Relaxed structures: LaPt2GeSi

The amount of Ir in LaPt2GeSi was varied, by putting it in place of one Pt atom (4-fold site) in cells of 20 and 10 atoms. In each cell the atoms and the lattice relaxed.

Ir substituting for Pt (4-fold site) in LaPt2GeSi (P4/nmm), 12.5% Ir, relaxed in PBE (VASP):
{"group": "I-42m", "cell": {"a": 6.097, "c": 20.43}, "sites": [["Ge", "8i", 0.2462, 0.2462, 0.0686], ["Ir", "2a", 0, 0, 0], ["La", "8i", 0.2497, 0.2497, 0.8714], ["Pt", "2b", 0, 0, 0.5], ["Pt", "4c", 0, 0.5, 0], ["Pt", "8i", 0.2496, 0.2496, 0.6935], ["Si", "4d", 0, 0.5, 0.25], ["Si", "4e", 0, 0, 0.2498]]}

Ir substituting for Pt (4-fold site) in LaPt2GeSi (P4/nmm), 25% Ir, relaxed in PBE (VASP):
10
Lattice="4.2756 0 0 0 4.2756 0 0 0 10.3026" pbc="T T T"
Pt 0 0 0
Ir 2.138 2.138 0
Ge 2.138 0 1.414
La 0 2.138 2.655
Pt 2.138 0 3.974
Si 0 0 5.151
Si 2.138 2.138 5.151
Pt 0 2.138 6.329
La 2.138 0 7.647
Ge 0 2.138 8.888
